Computed properties of Ni2CuAuSn8 (I4/mmm)

Ni2CuAuSn8 was derived from NiCuSn4 (P4/mmm) by replacing 50% of the Cu by Au in an ordered pattern.

r2SCAN: meta-GGA DFT (our DFT code), gave the structure
HSE06: hybrid DFT (our DFT code), relaxed for itself
PBEsol: plane-wave DFT (our DFT code), relaxed for itself

Computing times, on virtual CPUs of a shared AMD EPYC server
Method | k-points | One run
r2SCAN (our DFT code) | 6×6×6 | 2.3 min on 1 CPU
PBEsol (our DFT code) | 6×6×6 | 96 s on 1 CPU
OFR2 (VASP) | 6×6×6 | not given
r2SCAN (our DFT code, second run) | 6×6×6 | 74 s on 1 CPU
HSE06 (our DFT code) | 6×6×6 | 3.8 min on 12 CPUs
HISS (our DFT code) | 6×6×6 | 3.5 min on 12 CPUs
One run is the wall time to compute the 12-atom cell from scratch, at fixed geometry with those k-points, plus any analysis of its bands, orbitals and charges, which differs between methods.

The properties listed below are for a state with no moment on Ni. HSE06 tends to make a metal's bands too wide and its moments too large, so a GGA is often nearer to measurement. The density of states is a broadened average over interpolated bands, and can be 20% or more from the value at the Fermi level itself.

The crystal is tetragonal (I4/mmm). Its primitive cell in POSCAR format:
Ni2CuAuSn8
1.0
0 0 -6.3587
-6.3587 0 0
3.1793 6.4996 3.1793
Ni Au Cu Sn
2 1 1 8
Direct
0 0 0
0.5 0.5 0
0.25 0.75 0.5
0.75 0.25 0.5
0.3746 0.8746 0.2384
0.8637 0.3637 0.2384
0.6363 0.1363 0.7616
0.1254 0.6254 0.7616
0.8637 0.8746 0.2384
0.3746 0.3637 0.2384
0.1254 0.1363 0.7616
0.6363 0.6254 0.7616

Property | r2SCAN | HSE06 | PBEsol
Formation energy (eV/atom) | −0.032 | −0.071 | −0.139
Volume per atom (Å³) | 21.90 | 21.91 | 21.55
Bulk modulus (GPa) | n/a | n/a | 85
Density of states within 0.4 eV of E_F (states/eV per atom) | 0.40 | 0.35 | 0.43
Shear modulus (GPa) | n/a | n/a | 14
Debye temperature from elasticity (K) | n/a | n/a | 155

It has no band gap in r2SCAN, and the states at the Fermi level are mainly Sn p and Ni d. It has none in HSE06 or HISS either.

At 0 K, r2SCAN finds no imaginary vibration at the zone centre. Its r2SCAN energy of mixing from NiCuSn4 and NiAuSn4 in the P4/mmm structure is +3 meV/atom.